Relaxed structures: MnCo2Ge

In MnCo2Ge, one Ge atom in 8 was replaced by Al or Ga. All runs used one cell of 32 atoms, in which the atoms and the lattice relaxed.

Al substituting for Ge in MnCo2Ge (Fm-3m), 1 in 8, spin-polarized, relaxed in r2SCAN:
{"group": "Fm-3m", "cell": {"a": 11.364}, "sites": [["Al", "4b", 0, 0, 0.5], ["Co", "32f", 0.1248, 0.1248, 0.1248], ["Co", "32f", 0.1256, 0.1256, 0.3744], ["Ge", "4a", 0, 0, 0], ["Ge", "24d", 0, 0.25, 0.25], ["Mn", "8c", 0.25, 0.25, 0.25], ["Mn", "24e", 0, 0, 0.2516]]}

Al substituting for Ge in MnCo2Ge (Fm-3m), 1 in 8, spin-polarized, relaxed in PBEsol:
{"group": "Fm-3m", "cell": {"a": 11.299}, "sites": [["Al", "4b", 0, 0, 0.5], ["Co", "32f", 0.1248, 0.1248, 0.1248], ["Co", "32f", 0.1257, 0.1257, 0.3743], ["Ge", "4a", 0, 0, 0], ["Ge", "24d", 0, 0.25, 0.25], ["Mn", "8c", 0.25, 0.25, 0.25], ["Mn", "24e", 0, 0, 0.2516]]}

Ga substituting for Ge in MnCo2Ge (Fm-3m), 1 in 8, spin-polarized, relaxed in r2SCAN:
{"group": "Fm-3m", "cell": {"a": 11.367}, "sites": [["Co", "32f", 0.1248, 0.1248, 0.1248], ["Co", "32f", 0.126, 0.126, 0.374], ["Ga", "4b", 0, 0, 0.5], ["Ge", "4a", 0, 0, 0], ["Ge", "24d", 0, 0.25, 0.25], ["Mn", "8c", 0.25, 0.25, 0.25], ["Mn", "24e", 0, 0, 0.2513]]}

Ga substituting for Ge in MnCo2Ge (Fm-3m), 1 in 8, spin-polarized, relaxed in PBEsol:
{"group": "Fm-3m", "cell": {"a": 11.3}, "sites": [["Co", "32f", 0.1248, 0.1248, 0.1248], ["Co", "32f", 0.126, 0.126, 0.374], ["Ga", "4b", 0, 0, 0.5], ["Ge", "4a", 0, 0, 0], ["Ge", "24d", 0, 0.25, 0.25], ["Mn", "8c", 0.25, 0.25, 0.25], ["Mn", "24e", 0, 0, 0.2514]]}
